Ta2ZrN3 (P-62c)

This crystal was modelled from Ta2NbN3 (P-62c; itself made from TaN by substitution) by replacing Nb by Zr.

Method
r2SCAN: meta-GGA DFT (our DFT code), gave the structure
PBEsol: plane-wave DFT (our DFT code), relaxed for itself

Computing times, on virtual CPUs of a shared AMD EPYC server
Method | k-points | One run
r2SCAN (our DFT code) | 7×7×5 | 28 s on 1 CPU
PBEsol (our DFT code) | 7×7×5 | 29 s on 1 CPU
LAK (VASP) | 7×7×5 | not given
r2SCAN-L (VASP) | 7×7×5 | not given
HISS+SOC (our DFT code) | 4×4×3 | 3.7 min on 4 CPUs
HSE06 (our DFT code) | 7×7×5 | 58 s on 6 CPUs
One run is the wall time to compute the 12-atom cell from scratch, at fixed geometry with those k-points, plus any analysis of its bands, orbitals and charges, which differs between methods.

The resistivity is only the part that phonons cause in a perfect, ordered crystal, by the Boltzmann equation with harmonic phonons and no thermal expansion. In tests, half of 74 compounds measured 1.1 to 2 times r2SCAN's value, or 1.2 to 2.1 times PBEsol's, in part from their defects. A quarter measured more, carbides often several times as much, and a few about a third less than was computed. Spin-orbit coupling is left out, and can matter with Ta: in tests with Ta, W, Re, Ir and Pt, leaving it out put the resistivity 4 to 36% low. The mean over directions is the inverse of the mean conductivity, and is near a polycrystal's value.

Structure
data_Ta2ZrN3
_symmetry_space_group_name_H-M 'P-62c'
_symmetry_Int_Tables_number 190
_cell_length_a 5.284
_cell_length_b 5.284
_cell_length_c 5.943
_cell_angle_alpha 90
_cell_angle_beta 90
_cell_angle_gamma 120
loop_
_atom_site_label
_atom_site_fract_x
_atom_site_fract_y
_atom_site_fract_z
N1 0 0.3846 0
Zr1 0.6667 0.3333 0.25
Ta1 0 0 0
Ta2 0.3333 0.6667 0.25

Properties
Property | r2SCAN | PBEsol
Formation energy (eV/atom) | −1.480 | −1.460
Volume per atom (Å³) | 11.97 | 11.77
Resistivity from phonons at 300 K (mean over directions), in μΩ cm | 28.6 | 23.2
Bulk modulus (GPa) | n/a | 286

It has no band gap in r2SCAN, and the states at the Fermi level are mainly Ta d and Zr d. It has none in HSE06 either.

Stability
At 0 K, r2SCAN finds no imaginary vibration in a supercell of 96 atoms.